Computed properties of UCrO4 (P21/c)

UCrO4 was derived from UCuO4 (P21/c) by replacing Cu by Cr.

Method
Structure relaxed by PBEsol in a DFT program. Relaxed separately: the hybrid HSE06.

Computing times, on virtual CPUs of a shared AMD EPYC server
Method | k-points | One run
PBEsol | 6×6×5 | 2.1 min on 2 CPUs
HSE06 | 6×6×5 | 5.8 min on 16 CPUs
One run is the wall time to compute the 12-atom cell from scratch, at fixed geometry with those k-points, plus any analysis of its bands, orbitals and charges, which differs between methods.

In compounds of U, Np and Pu the orbital moment opposes the spin and is usually the larger, so a spin moment doesn't compare with a measured moment. A false metallic state tends to favour parallel spins. Real UO2, for one, is an antiferromagnet, and NpO2 and PuO2 have no ordered moment. Spin-orbit coupling is strong in a 5f shell, and a method leaves it out unless its name or settings say otherwise. Spin-orbit coupling splits 5f bands by about 1 eV, so the gaps, masses and densities of states of a method without it are rough. PBEsol: Without a Hubbard U, the 5f levels lie too near the Fermi level, and PBEsol's volumes for magnetic 5f compounds are typically 4 to 5% below the measured ones. HSE06: A partly filled 5f shell can settle in one of several states, which need not be the lowest, nor the same in every cell. Bulk UCrO4 was computed with parallel spins. At its relaxed geometry under PBEsol, the lower of two antiparallel starts ends about 25 meV per magnetic atom higher, and no other order was tried.

Structure
The crystal is monoclinic (P21/c). Its primitive cell in POSCAR format:
UCrO4
1.0
5.5967 0 0.0823
0 4.893 0
-2.2666 0 5.2979
O Cr U
8 2 2
Direct
0.6378 0.8004 0.8347
0.3622 0.3004 0.6653
0.3622 0.1996 0.1653
0.6378 0.6996 0.3347
0.836 0.163 0.625
0.164 0.663 0.875
0.164 0.837 0.375
0.836 0.337 0.125
0.5 0 0.5
0.5 0.5 0
0 0 0
0 0.5 0.5

Stability
At 0 K, the machine-learned potential CHGNet 0.3.0 finds no imaginary vibration in a supercell of 24 atoms.

Properties
Method | Band gap (eV) | Formation energy (eV/atom) | Spin moment per atom (μB) | Volume per atom (Å³)
PBEsol | 0.09 | −2.614 | 0.67 | 12.17
HSE06 | 3.22 | −3.019 | 0.67 | 12.42

The PBEsol gap is so narrow that the bands may be crossed or inverted.

Experiment
A sample of this composition has been made, with a cell that fits Pbcn (Guo et al., 2016).